Relaxed structures: KI

In KI at 1 GPa, every K atom was replaced by Rb or Cs. Each began in the structure of KI, and the atoms and the lattice relaxed at 1 GPa within its symmetry.

KI (P63/mmc), at 1 GPa, relaxed in PBE (GPAW):
{"group": "P6_3/mmc", "cell": {"a": 4.818, "c": 8.491}, "sites": [["I", "2c", "1/3", "2/3", 0.25], ["K", "2a", 0, 0, 0]]}

RbI (P63/mmc), at 1 GPa, relaxed in PBE (GPAW):
{"group": "P6_3/mmc", "cell": {"a": 5.004, "c": 8.895}, "sites": [["I", "2c", "1/3", "2/3", 0.25], ["Rb", "2a", 0, 0, 0]]}

CsI (P63/mmc), at 1 GPa, relaxed in PBE (GPAW):
{"group": "P6_3/mmc", "cell": {"a": 5.216, "c": 9.351}, "sites": [["Cs", "2a", 0, 0, 0], ["I", "2c", "1/3", "2/3", 0.25]]}
